Crystal record: FeCdIn8 (C222)

This crystal was built from NiCdIn8 (C2; itself made from AuSn4 by substitution) by replacing Ni by Fe.

VASP relaxed the cell in PBEsol, with PBE PAW potentials (Fe, Cd, In_d), a 450 eV cutoff, Gaussian smearing of 0.1 eV. A copy was also relaxed with the machine-learned potential SevenNet-l3i5.

Computing times, on virtual CPUs of a shared server
Method | k-points | One run
PBEsol (VASP) | 6×6×5 | 3.6 min on 8 CPUs
SevenNet-l3i5 | n/a | under 1 s on 1 CPU
One run is the wall time to compute the 10-atom cell from scratch, at fixed geometry with those k-points, plus any analysis of its bands, orbitals and charges, which differs between methods.

The density of states is a broadened average over interpolated bands, and can be 20% or more from the value at the Fermi level itself. The spins were started parallel, and another order may lie lower.

Formation energy (eV/atom): PBEsol gives 0.115, SevenNet-l3i5 gives 0.057
Spin moment per atom (μB): PBEsol gives 0.17
Volume per atom (Å³): PBEsol gives 24.11, SevenNet-l3i5 gives 25.19
Density of states at E_F (states/eV per atom): PBEsol gives 0.57

It has no band gap in PBEsol, and the states at the Fermi level are mainly Fe d and In p.

At 0 K, SevenNet-l3i5 finds almost no stiffness against one strain. In PBEsol it is unstable against its elements.

data_FeCdIn8
_symmetry_space_group_name_H-M 'C222'
_symmetry_Int_Tables_number 21
_cell_length_a 6.892
_cell_length_b 10.506
_cell_length_c 6.66
_cell_angle_alpha 90
_cell_angle_beta 90
_cell_angle_gamma 90
loop_
_atom_site_label
_atom_site_fract_x
_atom_site_fract_y
_atom_site_fract_z
Fe1 0 0.5 0
Cd1 0 0 0.5
In1 0.3226 0.6145 0.1419
In2 0.0992 0.3497 0.3035